Relaxed structures: RuNi3

Films of RuNi3 with (100) faces were cut to different thicknesses. Each has the bulk's composition, and bare surfaces. Indices refer to the conventional cell of the ordered crystal (Pmmn). On the hexagonal axes of the simpler crystal in which Ni and Ru aren't told apart, (100) is of the type {0001}. The in-plane lattice was held at the bulk's, and all atoms relaxed.

The (100) surface of RuNi3 (Pmmn), 4.1 Å film, relaxed in PBEsol (Quantum ESPRESSO):
8
Lattice="5.0128 0 0 0 4.3218 0 0 0 15.0514" pbc="T T F"
Ni 2.506 0.717 6.478
Ni 1.228 2.857 6.506
Ni 3.785 2.857 6.506
Ru 0 0.68 6.631
Ru 2.506 3.641 8.421
Ni 1.279 1.465 8.546
Ni 3.734 1.465 8.546
Ni 0 3.605 8.573

The (100) surface of RuNi3 (Pmmn), 6.2 Å film, relaxed in PBEsol (Quantum ESPRESSO):
12
Lattice="5.0128 0 0 0 4.3218 0 0 0 17.1028" pbc="T T F"
Ni 2.506 0.718 6.54
Ni 1.237 2.865 6.527
Ni 3.776 2.865 6.527
Ru 0 0.695 6.561
Ni 1.256 1.462 8.551
Ni 3.757 1.462 8.551
Ni 0 3.616 8.551
Ru 2.506 3.622 8.551
Ru 0 0.695 10.542
Ni 2.506 0.718 10.563
Ni 1.237 2.865 10.576
Ni 3.776 2.865 10.576

The (100) surface of RuNi3 (Pmmn), 8.2 Å film, relaxed in PBEsol (Quantum ESPRESSO):
16
Lattice="5.0128 0 0 0 4.3218 0 0 0 19.1542" pbc="T T F"
Ni 2.506 0.728 6.533
Ni 1.235 2.869 6.526
Ni 3.778 2.869 6.526
Ru 0 0.694 6.575
Ru 2.506 3.619 8.503
Ni 1.249 1.455 8.563
Ni 3.764 1.455 8.563
Ni 0 3.607 8.594
Ni 2.506 0.715 10.56
Ni 1.258 2.867 10.592
Ni 3.755 2.867 10.592
Ru 0 0.703 10.651
Ni 1.272 1.453 12.628
Ni 3.741 1.453 12.628
Ni 0 3.594 12.622
Ru 2.506 3.628 12.579
